Relaxed structures: PtSn

In PtSn, every Sn atom was replaced by Pb or Bi. Each began in the structure of PtSn, and the atoms and the lattice relaxed within its symmetry.

PtSn (P63/mmc), relaxed in r2SCAN (VASP):
{"group": "P6_3/mmc", "cell": {"a": 4.13, "c": 5.477}, "sites": [["Pt", "2a", 0, 0, 0], ["Sn", "2c", "1/3", "2/3", 0.25]]}

PtPb (P63/mmc), relaxed in LDA (SIESTA):
{"group": "P6_3/mmc", "cell": {"a": 4.295, "c": 5.425}, "sites": [["Pb", "2c", "1/3", "2/3", 0.25], ["Pt", "2a", 0, 0, 0]]}

PtBi (P63/mmc), relaxed in LDA (SIESTA):
{"group": "P6_3/mmc", "cell": {"a": 4.365, "c": 5.441}, "sites": [["Bi", "2c", "1/3", "2/3", 0.25], ["Pt", "2a", 0, 0, 0]]}

PtBi (P63/mmc), held on the lattice of PtSn, relaxed in PBE (ABINIT):
{"group": "P6_3/mmc", "cell": {"a": 4.19, "c": 5.511}, "sites": [["Bi", "2c", "1/3", "2/3", 0.25], ["Pt", "2a", 0, 0, 0]]}

PtBi (P63/mmc), held on the lattice of PtSn, relaxed in LDA (SIESTA):
{"group": "P6_3/mmc", "cell": {"a": 4.118, "c": 5.403}, "sites": [["Bi", "2c", "1/3", "2/3", 0.25], ["Pt", "2a", 0, 0, 0]]}
